Crystal record: LuCo2F8 (I-42m)

The starting structure is that of TbCd2F8 (I-4), with Cd replaced by Co, and Tb replaced by Lu.

VASP relaxed the atoms and the lattice in PBE+U, with PBE PAW potentials (F, Co, Lu_3), a 520 eV cutoff, Gaussian smearing of 0.05 eV, U = 3.32 eV on Co d and 6×6×6 k-points along the computed cell's own vectors. r2SCAN was run once at that geometry, with no U, from the same starting spins. The spins are collinear and spin–orbit coupling is left out, so no moment has an orbital part. An atom's moment is the part within a sphere round it, so the atoms' moments needn't add up to the cell's. In a test, such moments on V to Ni lay typically 0.2 to 0.4 μB from measured ordered moments. In a test, a search of spin orders like the one below ended with antiparallel spins for three in four known antiferromagnets, and with parallel ones for seven in eight ferromagnets.

Computing times, on virtual CPUs of a shared server
Method | k-points | Work | Runs | Total CPU time
PBE+U (VASP) | 6×6×6 | 1 cell of 11 atoms, relaxed | 33 | 49 h
r2SCAN (VASP) | 6×6×6 | 1 cell of 11 atoms, fixed geometry | 1 | 69 min
A total includes any relaxation, mostly from another method's geometry, and further runs for band edges, spin states, other properties or references, whose cells and meshes can differ.

A machine-learned potential finds that the relaxed structure, once disturbed, distorts and gains about 6 meV per atom or more. With the Lu_3 pseudopotential, Lu's bonds to O and F come out up to about 1% shorter than in all-electron runs with the same functional, and volumes up to 4% smaller. In a metal, r2SCAN tends to overstate moments. The PBE+U formation energy is against the pure elements, each relaxed by the same method but with no U on Co. It includes the fitted corrections of Wang et al. (2021) that the Materials Project uses: −0.462 eV for each F and −1.638 eV for each Co. In a test on known compounds, such values lay typically 0.05 eV per atom from measured enthalpies, and over 0.18 in one case of ten. It doesn't show whether the crystal is stable against other compounds.

The crystal is tetragonal (I-42m). Its 11-atom cell in fractional coordinates:
a, b, c = 6.507, 6.507, 6.507 Å; α, β, γ = 136.27°, 136.27°, 63.57°
F 0.2879 0.8579 0
F 0.7121 0.7121 0.57
F 0.1421 0.1421 0.43
F 0.8767 0.8767 0.3935
F 0.5168 0.1233 0
F 0.1233 0.5168 0
F 0.4832 0.4832 0.6065
F 0.8579 0.2879 0
Co 0.1842 0.1842 0
Co 0.8158 0.8158 0
Lu 0.5 0.5 0

Spin moments in μB, in the same order of atoms:
PBE+U: 0.08 −0.08 −0.08 0.00 0.00 0.00 0.00 0.08 3.06 −3.06 0.00
r2SCAN: 0.09 −0.09 −0.09 −0.02 0.02 0.02 −0.02 0.09 3.03 −3.03 0.00

Property | Method and value
Net spin moment of the 11-atom cell | PBE+U gives 0.00 μB, r2SCAN gives 0.00 μB
Formation energy | PBE+U gives −3.029 eV/atom
Volume | PBE+U gives 11.81 Å³ per atom

In PBE+U the state given has antiparallel spins that cancel, and no gap or one of under 0.1 eV. Its spins started with sizes of 4 μB on Co. The crystal was first relaxed from a start with parallel spins, and two other patterns of signs were then tried at that geometry. The lower lay 12 meV per atom of Co below the first state, so it was relaxed in its turn and is the one given. The first had parallel spins, with a net moment of 7.00 μB for this cell. An order that wasn't tried may lie lower. The same was done from low starting moments on Co, which ended 133 meV per atom higher, with up to 0.9 μB on Co. The relaxation kept the symmetry of the atoms and their starting spins. Any distortions of under 0.02 Å were then averaged out. The crystal started in the space group I-4 and ended in I-42m. That change may belong to this one state at 0 K, and need not be seen in a sample.